Computed properties of WCu4Al (Cmmm)

WCu4Al was modelled from TiCu4Al (Cmmm) by replacing Ti by W.

r2SCAN: meta-GGA DFT (our DFT code), gave the structure
PBEsol: plane-wave DFT (our DFT code), relaxed for itself

Computing times, on virtual CPUs of a shared AMD EPYC server
Method | k-points | One run
r2SCAN (our DFT code) | 10×10×9 | 67 s on 1 CPU
PBEsol (our DFT code) | 10×10×9 | 39 s on 1 CPU
MS2 (VASP) | 10×10×9 | not given
MS-PBEl (VASP) | 10×10×9 | not given
HSE06 (our DFT code) | 8×8×7 | 53 s on 4 CPUs
HISS+SOC (our DFT code) | 8×8×7 | 1.8 min on 16 CPUs
One run is the wall time to compute the 6-atom cell from scratch, at fixed geometry with those k-points, plus any analysis of its bands, orbitals and charges, which differs between methods.

The cell's proportions changed by 53% as it relaxed. The plasma energy is the unscreened one, from the bands' slopes on the Fermi surface, which was sampled on a fine grid of its own, and not on the k-mesh. It is not the plasmon's energy, which is shifted by transitions between bands. Among metals that have been measured, Drude fits to optical data mostly come within 10% of such values for simple and noble metals. They are up to about 40% lower for transition metals and their compounds, and lower still for strongly correlated ones. The mean over directions is a root mean square. Spin-orbit coupling can matter with W: in tests on metals with 5d elements, it lowered the plasma energy by 5% typically and 17% at most. The resistivity is only the part that phonons cause in a perfect, ordered crystal, by the Boltzmann equation with harmonic phonons and no thermal expansion. In tests, half of 74 compounds measured 1.1 to 2 times r2SCAN's value, or 1.2 to 2.1 times PBEsol's, in part from their defects. A quarter measured more, carbides often several times as much, and a few about a third less than was computed. Spin-orbit coupling is left out, and can matter with W: in tests with Ta, W, Re, Ir and Pt, leaving it out put the resistivity 4 to 36% low. The mean over directions is the inverse of the mean conductivity, and is near a polycrystal's value.

The crystal is orthorhombic, Cmmm (No. 65), with a = 3.733 Å, b = 10.876 Å, c = 3.758 Å. Its sites are Al 2c (0, 1/2, 1/2); W 2a (0, 0, 0); Cu 4i (0, 0.3254, 0), 4j (0, 0.1705, 1/2).

Formation energy (eV/atom): r2SCAN gives 0.126, PBEsol gives 0.117
Volume per atom (Å³): r2SCAN gives 12.71, PBEsol gives 12.59
Resistivity from phonons at 300 K (mean over directions), in μΩ cm: r2SCAN gives 27.2, PBEsol gives 26.1
Drude plasma energy (mean over directions), in eV: r2SCAN gives 4.51, PBEsol gives 4.47

It has no band gap in r2SCAN, and the states at the Fermi level are mainly W d and Cu d. It has none in HSE06 or HISS+SOC either. The force field EAM has no result, as it relaxes the crystal to another structure.

At 0 K, r2SCAN finds no imaginary vibration in a supercell of 384 atoms. In r2SCAN it is unstable against its elements.